Cu3SeF2 (Immm)

Cu3SeF2 was modelled from Ag3SeF2 (Immm) by replacing Ag by Cu.

Method
The DFT code relaxed the cell in r2SCAN, with the DFT code's soft PAW datasets, plane waves to 500 eV, Gaussian smearing of 0.1 eV. A copy was also relaxed with the hybrid HISS, PBEsol and the machine-learned potential SevenNet-0.

Computing times, on virtual CPUs of a shared Intel Xeon server
Method | k-points | One run
r2SCAN | 10×10×10 | 3 min on 1 CPU
PBEsol | 10×10×10 | 2.2 min on 1 CPU
HISS | 8×8×8 | 1.7 min on 6 CPUs
SevenNet-0 | n/a | under 1 s on 1 CPU
One run is the wall time to compute the 6-atom cell from scratch, at fixed geometry with those k-points, plus any analysis of its bands, orbitals and charges, which differs between methods.

A machine-learned potential finds that this structure, once disturbed, distorts and gains at least 43 meV per atom. HISS tends to make a metal's bands too wide and its moments too large, so a GGA is often nearer to measurement. HISS is a doubly range-separated hybrid on PBE, with exact exchange only at middle range. The density of states is a broadened average over interpolated bands, and can be 20% or more from the value at the Fermi level itself.

Structure
Orthorhombic, Immm (No. 71), with a = 3.258 Å, b = 4.579 Å, c = 10.957 Å
F 4j (1/2, 0, 0.2151)
Se 2d (0, 1/2, 0)
Cu 2a (0, 0, 0), 4i (0, 0, 0.3348)

Properties
Property | Method and value
Formation energy (eV/atom) | r2SCAN gives −0.845, PBEsol gives −0.665, SevenNet-0 gives −0.720
Volume per atom (Å³) | r2SCAN gives 13.62, HISS gives 13.65, PBEsol gives 13.44, SevenNet-0 gives 13.74
Density of states at E_F (states/eV per atom) | r2SCAN gives 0.26, HISS gives 0.17, PBEsol gives 0.25
Highest phonon at Γ (cm⁻¹) | r2SCAN gives 307, PBEsol gives 317, SevenNet-0 gives 264

It has no band gap in r2SCAN. It has none in HISS either.

Stability
At 0 K, r2SCAN finds it unstable, with imaginary vibration at the zone centre (down to 68i cm⁻¹).